Cubic Co3Al3Si4 from first principles

The starting structure is Materials Project mp-1214851.

VASP relaxed the atoms and the lattice in PBE, with PBE PAW potentials (Al, Si, Co), a 520 eV cutoff, Gaussian smearing of 0.1 eV and 5×5×5 k-points along the computed cell's own vectors. The spins are collinear and spin–orbit coupling is left out, so no moment has an orbital part. An atom's moment is the part within a sphere round it, so the atoms' moments needn't add up to the cell's.

Computing times, on virtual CPUs of a shared Intel Xeon server
Method | k-points | Work | Runs | Total CPU time
PBE (VASP) | 5×5×5 | 1 cell of 20 atoms, relaxed | 4 | 42 min
A total includes any relaxation, mostly from another method's geometry, and further runs for band edges, spin states, other properties or references, whose cells and meshes can differ.

The PBE formation energy is against the pure elements, each relaxed by the same method, and has no fitted corrections. In a test on known compounds, such values lay typically 0.05 eV per atom from measured enthalpies, and over 0.18 in one case of ten. It doesn't show whether the crystal is stable against other compounds.

Property | Method and value
Net spin moment of the 20-atom cell | PBE gives 0.00 μB
Formation energy | PBE gives −0.455 eV/atom
Volume | PBE gives 13.30 Å³ per atom

In PBE the state given has no atom with a moment of 0.1 μB or more, and no gap or one of under 0.1 eV. Its spins started with sizes of 2.5 μB on Co. The crystal was first relaxed from a start with parallel spins, and two other patterns of signs were then tried at that geometry. Both ended with much the same moments as the first. An order that wasn't tried may lie lower. The relaxation kept the symmetry of the atoms and their starting spins. Any distortions of under 0.02 Å were then averaged out.

The crystal is cubic (Im-3m). Its 20-atom cell in POSCAR format:
Co3Al3Si4
1.0
-4.0512 4.0512 4.0512
4.0512 -4.0512 4.0512
4.0512 4.0512 -4.0512
Al Si Co
6 8 6
Direct
0.5 0.75 0.25
0.5 0.25 0.75
0.25 0.5 0.75
0.75 0.5 0.25
0.75 0.25 0.5
0.25 0.75 0.5
0.3227 0.3227 0.3227
0.6773 0.6773 0.6773
0 0 0.6773
0 0.6773 0
0 0 0.3227
0 0.3227 0
0.6773 0 0
0.3227 0 0
0 0.3352 0.3352
0 0.6648 0.6648
0.3352 0 0.3352
0.6648 0 0.6648
0.3352 0.3352 0
0.6648 0.6648 0

Spin moments in μB, in the same order of atoms:
PBE: 0.00 0.00 0.00 0.00 0.00 0.00 0.00 0.00 0.00 0.00 0.00 0.00 0.00 0.00 0.00 0.00 0.00 0.00 0.00 0.00